Computed properties of PbGe4S2Te3 (Cm)

PbGe4S2Te3 was modelled from SnGe4S2Te3 (Cm; itself made from GeTe by substitution) by replacing Sn by Pb.

Method
PBEsol: plane-wave DFT (GPAW), gave the structure
SevenNet-l3i5: machine-learned potential, relaxed for itself
mBEEF: meta-GGA DFT (VASP), at the PBEsol geometry

Computing times, on virtual CPUs of a shared Intel Xeon server
Method | k-points | One run
PBEsol (GPAW) | 10×10×2 | 2 min on 6 CPUs
r2SCAN (VASP) | 10×10×2 | not given
mBEEF (VASP) | 10×10×2 | not given
sX-LDA (VASP) | 5×5×1 | not given
HSE06 (VASP) | 10×10×2 | not given
SevenNet-l3i5 | n/a | under 1 s on 1 CPU
One run is the wall time to compute the 10-atom cell from scratch, at fixed geometry with those k-points, plus any analysis of its bands, orbitals and charges, which differs between methods. HSE06 (VASP) takes its exact exchange from every second k-point along each axis.

Spin-orbit coupling is left out of the properties listed below, though the crystal holds Pb and Te. The formation energy's elemental references include the S8 molecule. mBEEF is a meta-GGA that was fitted to molecules, solids and adsorption together. mBEEF typically makes a semiconductor's gap 0.5 eV too narrow.

Structure
The crystal is monoclinic, Cm (No. 8), with a = 7.266 Å, b = 4.074 Å, c = 16.766 Å, β = 97.9°. Its sites are S 2a (0.666, 0, 0.1002), 2a (0.052, 0, 0.2703); Ge 2a (0.018, 0, 0.0183), 2a (0.415, 0, 0.1853), 2a (0.193, 0, 0.6027), 2a (0.605, 0, 0.8099); Pb 2a (0.777, 0, 0.3737); Te 2a (0.469, 0, 0.5004), 2a (0.875, 0, 0.7055), 2a (0.282, 0, 0.9127).

Properties
Property | Method and value
Band gap (eV) | PBEsol gives 0.25, mBEEF gives 0.37
Formation energy (eV/atom) | PBEsol gives −0.202, SevenNet-l3i5 gives −0.187
Volume per atom (Å³) | PBEsol gives 24.58, SevenNet-l3i5 gives 27.14
Bulk modulus (GPa) | SevenNet-l3i5 gives 28

Stability
At 0 K, SevenNet-l3i5 finds no imaginary vibration in a supercell of 40 atoms.